Relaxed structures: Ba3Fe3Si2NbO14

In Ba3Fe3Si2NbO14, one Si atom in 4 was replaced by B, Ga or Ge. All runs used one cell of 46 atoms, in which the atoms and the lattice relaxed.

Ba3Fe3Si2NbO14 (P321), spin-polarized, not the ground state, relaxed in r2SCAN:
{"group": "P321", "cell": {"a": 8.579, "c": 5.239}, "sites": [["Ba", "3e", 0, 0.4316, 0], ["Fe", "3f", 0, 0.7471, 0.5], ["Nb", "1a", 0, 0, 0], ["O", "2d", "1/3", "2/3", 0.2178], ["O", "6g", 0.1027, 0.2163, 0.2238], ["O", "6g", 0.1769, 0.7016, 0.6472], ["Si", "2d", "1/3", "2/3", 0.5227]]}

Ba3Fe3Si2NbO14 (P321), spin-polarized, not the ground state, relaxed in PBEsol:
{"group": "P321", "cell": {"a": 8.542, "c": 5.203}, "sites": [["Ba", "3e", 0, 0.4303, 0], ["Fe", "3f", 0, 0.7473, 0.5], ["Nb", "1a", 0, 0, 0], ["O", "2d", "1/3", "2/3", 0.216], ["O", "6g", 0.1021, 0.2172, 0.2241], ["O", "6g", 0.1754, 0.701, 0.6524], ["Si", "2d", "1/3", "2/3", 0.5243]]}

Ba3Fe3Si2NbO14 (P321), spin-polarized, not the ground state, relaxed in r2SCAN+rVV10:
{"group": "P321", "cell": {"a": 8.528, "c": 5.228}, "sites": [["Ba", "3e", 0, 0.5662, 0], ["Fe", "3f", 0, 0.2511, 0.5], ["Nb", "1a", 0, 0, 0], ["O", "2d", "1/3", "2/3", 0.7819], ["O", "6g", 0.1007, 0.8836, 0.776], ["O", "6g", 0.1775, 0.4738, 0.3512], ["Si", "2d", "1/3", "2/3", 0.4766]]}

B substituting for Si in Ba3Fe3Si2NbO14 (P321), 1 in 4, spin-polarized, not the ground state, relaxed in r2SCAN:
{"group": "P3", "cell": {"a": 8.495, "c": 10.472}, "sites": [["B", "1a", 0, 0, 0.2527], ["Ba", "3d", 0.3283, 0.2274, 0.0048], ["Ba", "3d", 0.3287, 0.2281, 0.4918], ["Fe", "3d", 0.0804, 0.3986, 0.251], ["Fe", "3d", 0.0815, 0.4147, 0.7497], ["Nb", "1b", "1/3", "2/3", 0.5023], ["Nb", "1b", "1/3", "2/3", 0.9985], ["O", "1a", 0, 0, 0.12], ["O", "1a", 0, 0, 0.6102], ["O", "1c", "2/3", "1/3", 0.393], ["O", "1c", "2/3", "1/3", 0.8902], ["O", "3d", 0.0401, 0.194, 0.8259], ["O", "3d", 0.0433, 0.1812, 0.3151], ["O", "3d", 0.1136, 0.5434, 0.391], ["O", "3d", 0.1155, 0.5648, 0.8887], ["O", "3d", 0.2129, 0.7634, 0.6136], ["O", "3d", 0.2212, 0.7736, 0.1115], ["O", "3d", 0.5056, 0.142, 0.6749], ["O", "3d", 0.5093, 0.1395, 0.1794], ["Si", "1a", 0, 0, 0.7626], ["Si", "1c", "2/3", "1/3", 0.2408], ["Si", "1c", "2/3", "1/3", 0.7378]]}

B substituting for Si in Ba3Fe3Si2NbO14 (P321), 1 in 4, spin-polarized, not the ground state, relaxed in PBEsol:
{"group": "P3", "cell": {"a": 8.454, "c": 10.396}, "sites": [["B", "1a", 0, 0, 0.2536], ["Ba", "3d", 0.3279, 0.2279, 0.0053], ["Ba", "3d", 0.3284, 0.2291, 0.4915], ["Fe", "3d", 0.0804, 0.3992, 0.2513], ["Fe", "3d", 0.0821, 0.4152, 0.7498], ["Nb", "1b", "1/3", "2/3", 0.5021], ["Nb", "1b", "1/3", "2/3", 0.9987], ["O", "1a", 0, 0, 0.1195], ["O", "1a", 0, 0, 0.6092], ["O", "1c", "2/3", "1/3", 0.3938], ["O", "1c", "2/3", "1/3", 0.8916], ["O", "3d", 0.0407, 0.1954, 0.8286], ["O", "3d", 0.0421, 0.1815, 0.3166], ["O", "3d", 0.1121, 0.544, 0.391], ["O", "3d", 0.1142, 0.5653, 0.8885], ["O", "3d", 0.2114, 0.7633, 0.6135], ["O", "3d", 0.2202, 0.7737, 0.1117], ["O", "3d", 0.5035, 0.1414, 0.6727], ["O", "3d", 0.5099, 0.1374, 0.1765], ["Si", "1a", 0, 0, 0.7634], ["Si", "1c", "2/3", "1/3", 0.2397], ["Si", "1c", "2/3", "1/3", 0.7375]]}

B substituting for Si in Ba3Fe3Si2NbO14 (P321), 1 in 4, spin-polarized, not the ground state, relaxed in r2SCAN+rVV10:
{"group": "P3", "cell": {"a": 8.445, "c": 10.449}, "sites": [["B", "1a", 0, 0, 0.253], ["Ba", "3d", 0.3285, 0.2252, 0.0048], ["Ba", "3d", 0.3287, 0.2261, 0.4917], ["Fe", "3d", 0.0818, 0.4004, 0.2511], ["Fe", "3d", 0.0833, 0.4166, 0.7497], ["Nb", "1b", "1/3", "2/3", 0.5026], ["Nb", "1b", "1/3", "2/3", 0.9986], ["O", "1a", 0, 0, 0.12], ["O", "1a", 0, 0, 0.6103], ["O", "1c", "2/3", "1/3", 0.3926], ["O", "1c", "2/3", "1/3", 0.89], ["O", "3d", 0.0421, 0.1955, 0.8266], ["O", "3d", 0.0444, 0.1822, 0.3157], ["O", "3d", 0.1123, 0.5443, 0.3914], ["O", "3d", 0.1145, 0.5666, 0.8887], ["O", "3d", 0.2098, 0.761, 0.614], ["O", "3d", 0.2188, 0.7721, 0.1116], ["O", "3d", 0.506, 0.1407, 0.6739], ["O", "3d", 0.5113, 0.1373, 0.1782], ["Si", "1a", 0, 0, 0.7629], ["Si", "1c", "2/3", "1/3", 0.2401], ["Si", "1c", "2/3", "1/3", 0.7373]]}

Ga substituting for Si in Ba3Fe3Si2NbO14 (P321), 1 in 4, spin-polarized, not the ground state, relaxed in r2SCAN:
{"group": "P3", "cell": {"a": 8.576, "c": 10.51}, "sites": [["Ba", "3d", 0.3314, 0.2314, 0.499], ["Ba", "3d", 0.3319, 0.2311, 0.0016], ["Fe", "3d", 0.0786, 0.4142, 0.7503], ["Fe", "3d", 0.0831, 0.4215, 0.2524], ["Ga", "1a", 0, 0, 0.2527], ["Nb", "1b", "1/3", "2/3", 0.0002], ["Nb", "1b", "1/3", "2/3", 0.5038], ["O", "1a", 0, 0, 0.0838], ["O", "1a", 0, 0, 0.6072], ["O", "1c", "2/3", "1/3", 0.3909], ["O", "1c", "2/3", "1/3", 0.8897], ["O", "3d", 0.0315, 0.1908, 0.8199], ["O", "3d", 0.0418, 0.2128, 0.33], ["O", "3d", 0.1171, 0.5621, 0.8903], ["O", "3d", 0.1184, 0.5689, 0.3886], ["O", "3d", 0.2208, 0.7702, 0.6129], ["O", "3d", 0.2225, 0.7721, 0.1144], ["O", "3d", 0.5139, 0.1402, 0.6755], ["O", "3d", 0.5178, 0.1378, 0.1768], ["Si", "1a", 0, 0, 0.7592], ["Si", "1c", "2/3", "1/3", 0.239], ["Si", "1c", "2/3", "1/3", 0.738]]}

Ga substituting for Si in Ba3Fe3Si2NbO14 (P321), 1 in 4, spin-polarized, not the ground state, relaxed in PBEsol:
{"group": "P3", "cell": {"a": 8.534, "c": 10.438}, "sites": [["Ba", "3d", 0.3314, 0.2325, 0.4991], ["Ba", "3d", 0.3318, 0.2322, 0.0016], ["Fe", "3d", 0.0793, 0.4152, 0.7503], ["Fe", "3d", 0.0832, 0.4213, 0.2526], ["Ga", "1a", 0, 0, 0.2532], ["Nb", "1b", "1/3", "2/3", 0.0007], ["Nb", "1b", "1/3", "2/3", 0.5032], ["O", "1a", 0, 0, 0.0828], ["O", "1a", 0, 0, 0.6061], ["O", "1c", "2/3", "1/3", 0.3918], ["O", "1c", "2/3", "1/3", 0.8905], ["O", "3d", 0.0308, 0.1919, 0.8222], ["O", "3d", 0.042, 0.2137, 0.3326], ["O", "3d", 0.116, 0.5627, 0.8905], ["O", "3d", 0.1171, 0.5689, 0.3886], ["O", "3d", 0.2189, 0.7694, 0.6131], ["O", "3d", 0.2212, 0.7721, 0.1147], ["O", "3d", 0.5127, 0.139, 0.6728], ["O", "3d", 0.5165, 0.1366, 0.1742], ["Si", "1a", 0, 0, 0.7598], ["Si", "1c", "2/3", "1/3", 0.2382], ["Si", "1c", "2/3", "1/3", 0.7371]]}

Ga substituting for Si in Ba3Fe3Si2NbO14 (P321), 1 in 4, spin-polarized, not the ground state, relaxed in r2SCAN+rVV10:
{"group": "P3", "cell": {"a": 8.527, "c": 10.483}, "sites": [["Ba", "3d", 0.3315, 0.2296, 0.499], ["Ba", "3d", 0.3321, 0.2293, 0.0014], ["Fe", "3d", 0.0805, 0.4161, 0.7503], ["Fe", "3d", 0.0844, 0.4226, 0.2523], ["Ga", "1a", 0, 0, 0.2529], ["Nb", "1b", "1/3", "2/3", 0.0004], ["Nb", "1b", "1/3", "2/3", 0.5037], ["O", "1a", 0, 0, 0.0837], ["O", "1a", 0, 0, 0.6073], ["O", "1c", "2/3", "1/3", 0.3907], ["O", "1c", "2/3", "1/3", 0.8894], ["O", "3d", 0.0337, 0.1924, 0.8208], ["O", "3d", 0.0437, 0.2139, 0.3308], ["O", "3d", 0.1161, 0.5637, 0.8905], ["O", "3d", 0.1175, 0.5698, 0.3887], ["O", "3d", 0.2175, 0.7676, 0.6133], ["O", "3d", 0.2196, 0.7699, 0.1148], ["O", "3d", 0.5143, 0.1388, 0.6745], ["O", "3d", 0.5179, 0.1366, 0.1758], ["Si", "1a", 0, 0, 0.7596], ["Si", "1c", "2/3", "1/3", 0.2385], ["Si", "1c", "2/3", "1/3", 0.7374]]}

Ge substituting for Si in Ba3Fe3Si2NbO14 (P321), 1 in 4, spin-polarized, not the ground state, relaxed in r2SCAN:
{"group": "P3", "cell": {"a": 8.604, "c": 10.494}, "sites": [["Ba", "3d", 0.3343, 0.2367, 0.5025], ["Ba", "3d", 0.3357, 0.2371, 0.9984], ["Fe", "3d", 0.0799, 0.4135, 0.7501], ["Fe", "3d", 0.0811, 0.4204, 0.2498], ["Ge", "1a", 0, 0, 0.2599], ["Nb", "1b", "1/3", "2/3", 0.0006], ["Nb", "1b", "1/3", "2/3", 0.4999], ["O", "1a", 0, 0, 0.0965], ["O", "1a", 0, 0, 0.6082], ["O", "1c", "2/3", "1/3", 0.3899], ["O", "1c", "2/3", "1/3", 0.8909], ["O", "3d", 0.0327, 0.1904, 0.8221], ["O", "3d", 0.0343, 0.2021, 0.3294], ["O", "3d", 0.1175, 0.5625, 0.8888], ["O", "3d", 0.1186, 0.5703, 0.3878], ["O", "3d", 0.2193, 0.7682, 0.1128], ["O", "3d", 0.2218, 0.7706, 0.6122], ["O", "3d", 0.5122, 0.1416, 0.6769], ["O", "3d", 0.513, 0.1413, 0.175], ["Si", "1a", 0, 0, 0.7604], ["Si", "1c", "2/3", "1/3", 0.2377], ["Si", "1c", "2/3", "1/3", 0.7387]]}

Ge substituting for Si in Ba3Fe3Si2NbO14 (P321), 1 in 4, spin-polarized, not the ground state, relaxed in PBEsol:
{"group": "P3", "cell": {"a": 8.565, "c": 10.424}, "sites": [["Ba", "3d", 0.3344, 0.238, 0.5025], ["Ba", "3d", 0.3358, 0.2386, 0.9984], ["Fe", "3d", 0.0801, 0.4138, 0.7501], ["Fe", "3d", 0.0814, 0.4205, 0.2497], ["Ge", "1a", 0, 0, 0.2605], ["Nb", "1b", "1/3", "2/3", 0.0007], ["Nb", "1b", "1/3", "2/3", 0.5], ["O", "1a", 0, 0, 0.0953], ["O", "1a", 0, 0, 0.6073], ["O", "1c", "2/3", "1/3", 0.3909], ["O", "1c", "2/3", "1/3", 0.8917], ["O", "3d", 0.0317, 0.1912, 0.8246], ["O", "3d", 0.0341, 0.2033, 0.3322], ["O", "3d", 0.1166, 0.5632, 0.8887], ["O", "3d", 0.1176, 0.5705, 0.3877], ["O", "3d", 0.2177, 0.7677, 0.1129], ["O", "3d", 0.2201, 0.7698, 0.6125], ["O", "3d", 0.5109, 0.1406, 0.6742], ["O", "3d", 0.511, 0.1406, 0.1725], ["Si", "1a", 0, 0, 0.7612], ["Si", "1c", "2/3", "1/3", 0.237], ["Si", "1c", "2/3", "1/3", 0.7378]]}

Ge substituting for Si in Ba3Fe3Si2NbO14 (P321), 1 in 4, spin-polarized, not the ground state, relaxed in r2SCAN+rVV10:
{"group": "P3", "cell": {"a": 8.553, "c": 10.471}, "sites": [["Ba", "3d", 0.3343, 0.2345, 0.5023], ["Ba", "3d", 0.3356, 0.235, 0.9983], ["Fe", "3d", 0.0818, 0.4154, 0.7501], ["Fe", "3d", 0.083, 0.4222, 0.2497], ["Ge", "1a", 0, 0, 0.2601], ["Nb", "1b", "1/3", "2/3", 0.0007], ["Nb", "1b", "1/3", "2/3", 0.4999], ["O", "1a", 0, 0, 0.0964], ["O", "1a", 0, 0, 0.6083], ["O", "1c", "2/3", "1/3", 0.3899], ["O", "1c", "2/3", "1/3", 0.8908], ["O", "3d", 0.035, 0.192, 0.8229], ["O", "3d", 0.0367, 0.2037, 0.3302], ["O", "3d", 0.1166, 0.5643, 0.8888], ["O", "3d", 0.1178, 0.572, 0.3877], ["O", "3d", 0.2162, 0.7659, 0.113], ["O", "3d", 0.2187, 0.7683, 0.6124], ["O", "3d", 0.5126, 0.1402, 0.6761], ["O", "3d", 0.513, 0.1401, 0.1743], ["Si", "1a", 0, 0, 0.7608], ["Si", "1c", "2/3", "1/3", 0.2374], ["Si", "1c", "2/3", "1/3", 0.7383]]}
